Relaxed structures: Ni4SiGe3

Biaxial strain was applied to Ni4SiGe3 in the (100) plane. Positive strain is tensile. Indices refer to the conventional cell of the ordered crystal (Pm). The atoms and the rest of the lattice relaxed, so that the only stress is the imposed one.

Ni4SiGe3 (Pm), +1% biaxial strain in the (100) plane, relaxed in PBEsol (VASP):
{"group": "Pm", "cell": {"a": 5.236, "b": 3.433, "c": 5.757, "beta": 90.02}, "sites": [["Ge", "1a", 0.69, 0, 0.91], ["Ge", "1b", 0.3135, 0.5, 0.0887], ["Ge", "1b", 0.8141, 0.5, 0.4156], ["Ni", "1a", 0.0092, 0, 0.1943], ["Ni", "1a", 0.5022, 0, 0.3169], ["Ni", "1b", 0.0003, 0.5, 0.8029], ["Ni", "1b", 0.4834, 0.5, 0.6856], ["Si", "1a", 0.1874, 0, 0.5859]]}

Ni4SiGe3 (Pm), +2% biaxial strain in the (100) plane, relaxed in PBEsol (VASP):
{"group": "Pm", "cell": {"a": 5.185, "b": 3.467, "c": 5.814, "beta": 90.07}, "sites": [["Ge", "1a", 0.691, 0, 0.9097], ["Ge", "1b", 0.3121, 0.5, 0.089], ["Ge", "1b", 0.8132, 0.5, 0.4151], ["Ni", "1a", 0.0087, 0, 0.1967], ["Ni", "1a", 0.502, 0, 0.3152], ["Ni", "1b", 0, 0.5, 0.8005], ["Ni", "1b", 0.4842, 0.5, 0.6873], ["Si", "1a", 0.1888, 0, 0.5865]]}

Ni4SiGe3 (Pm), +3% biaxial strain in the (100) plane, relaxed in PBEsol (VASP):
{"group": "Pm", "cell": {"a": 5.126, "b": 3.501, "c": 5.871, "beta": 90.12}, "sites": [["Ge", "1a", 0.6924, 0, 0.9092], ["Ge", "1b", 0.3103, 0.5, 0.0893], ["Ge", "1b", 0.8122, 0.5, 0.4146], ["Ni", "1a", 0.0081, 0, 0.1999], ["Ni", "1a", 0.502, 0, 0.3129], ["Ni", "1b", 0.485, 0.5, 0.6895], ["Ni", "1b", 0.9996, 0.5, 0.7976], ["Si", "1a", 0.1904, 0, 0.5871]]}

Ni4SiGe3 (Pm), +3% biaxial strain in the (100) plane, other dimensions held, relaxed in PBEsol (VASP):
{"group": "Pm", "cell": {"a": 5.284, "b": 3.501, "c": 5.871, "beta": 90.04}, "sites": [["Ge", "1a", 0.6936, 0, 0.0897], ["Ge", "1b", 0.3097, 0.5, 0.9114], ["Ge", "1b", 0.8106, 0.5, 0.5844], ["Ni", "1a", 0.0075, 0, 0.8014], ["Ni", "1a", 0.5, 0, 0.686], ["Ni", "1b", 0.0024, 0.5, 0.2015], ["Ni", "1b", 0.4851, 0.5, 0.3115], ["Si", "1a", 0.191, 0, 0.4141]]}
